Relaxed structures: Cd3SeTe2

A uniaxial stress strained Cd3SeTe2 along [0001]. Positive strain is tensile. Indices refer to the conventional cell of the ordered crystal (P3m1). On the cubic axes of the simpler crystal in which Se and Te aren't told apart, [0001] is of the type <111>. The atoms and the rest of the lattice relaxed, so that the only stress is the imposed one.

Cd3SeTe2 (P3m1), -1.2% uniaxial strain along [0001], relaxed in LDA (VASP):
{"group": "P3m1", "cell": {"a": 4.469, "c": 10.753}, "sites": [["Cd", "1a", 0, 0, 0.0148], ["Cd", "1b", "1/3", "2/3", 0.3212], ["Cd", "1c", "2/3", "1/3", 0.6673], ["Se", "1b", "1/3", "2/3", 0.0791], ["Te", "1a", 0, 0, 0.7569], ["Te", "1c", "2/3", "1/3", 0.4107]]}

Cd3SeTe2 (P3m1), -2.4% uniaxial strain along [0001], relaxed in LDA (VASP):
{"group": "P3m1", "cell": {"a": 4.486, "c": 10.623}, "sites": [["Cd", "1a", 0, 0, 0.0164], ["Cd", "1b", "1/3", "2/3", 0.3221], ["Cd", "1c", "2/3", "1/3", 0.6686], ["Se", "1b", "1/3", "2/3", 0.0776], ["Te", "1a", 0, 0, 0.7559], ["Te", "1c", "2/3", "1/3", 0.4094]]}

Cd3SeTe2 (P3m1), -3.6% uniaxial strain along [0001], relaxed in LDA (VASP):
{"group": "P3m1", "cell": {"a": 4.502, "c": 10.492}, "sites": [["Cd", "1a", 0, 0, 0.0179], ["Cd", "1b", "1/3", "2/3", 0.3231], ["Cd", "1c", "2/3", "1/3", 0.6699], ["Se", "1b", "1/3", "2/3", 0.076], ["Te", "1a", 0, 0, 0.7549], ["Te", "1c", "2/3", "1/3", 0.4082]]}

Cd3SeTe2 (P3m1), -3.6% uniaxial strain along [0001], other dimensions held, relaxed in LDA (VASP):
{"group": "P3m1", "cell": {"a": 4.452, "c": 10.492}, "sites": [["Cd", "1a", 0, 0, 0.0176], ["Cd", "1b", "1/3", "2/3", 0.3221], ["Cd", "1c", "2/3", "1/3", 0.669], ["Se", "1b", "1/3", "2/3", 0.0763], ["Te", "1a", 0, 0, 0.756], ["Te", "1c", "2/3", "1/3", 0.409]]}
